Orthorhombic SrCo4B from first principles

The starting structure is that of SrPd4B (Pnma), with Pd replaced by Co.

VASP relaxed the atoms and the lattice in PBE, with PBE PAW potentials (B, Co, Sr_sv), a 520 eV cutoff, Gaussian smearing of 0.1 eV and 5×5×3 k-points along the computed cell's own vectors. The spins are collinear and spin–orbit coupling is left out, so no moment has an orbital part. An atom's moment is the part within a sphere round it, so the atoms' moments needn't add up to the cell's. In a test, such moments on V to Ni lay typically 0.2 to 0.4 μB from measured ordered moments.

Computing times, on virtual CPUs of a shared Intel Xeon server
Method | k-points | Work | Runs | Total CPU time
PBE (VASP) | 5×5×3 | 1 cell of 24 atoms, relaxed | 2 | 1.7 h
A total includes any relaxation, mostly from another method's geometry, and further runs for band edges, spin states, other properties or references, whose cells and meshes can differ.

The PBE formation energy is against the pure elements, each relaxed by the same method, and has no fitted corrections. In a test on known compounds, such values lay typically 0.05 eV per atom from measured enthalpies, and over 0.18 in one case of ten.

The crystal is orthorhombic, Pnma (No. 62), with a = 5.500 Å, b = 5.349 Å, c = 10.981 Å. These and the sites are of the conventional cell, and the computed one has 24 atoms.

Element | Site | Position | Spin moment in PBE (μB)
B | 4c | 0.0866, 1/4, 0.9601 | −0.08
Co | 4c | 0.0950, 1/4, 0.7645 | 1.51
Co | 4c | 0.0528, 3/4, 0.4355 | 1.44
Co | 8d | 0.1848, 0.5203, 0.0789 | 0.79
Sr | 4c | 0.2035, 1/4, 0.3320 | −0.06

Net spin moment of the 24-atom cell: PBE gives 16.75 μB
Formation energy: PBE gives 0.048 eV/atom
Volume: PBE gives 13.46 Å³ per atom

In PBE the state given has parallel spins, and no gap or one of under 0.1 eV. Its spins started with sizes of 2.5 μB on Co. The crystal was relaxed from a start with parallel spins. No other order was tried, so the true one is left open. The relaxation kept the symmetry of the atoms and their starting spins. Any distortions of under 0.02 Å were then averaged out.

As the formation energy is positive, the crystal is unstable against its elements in this method.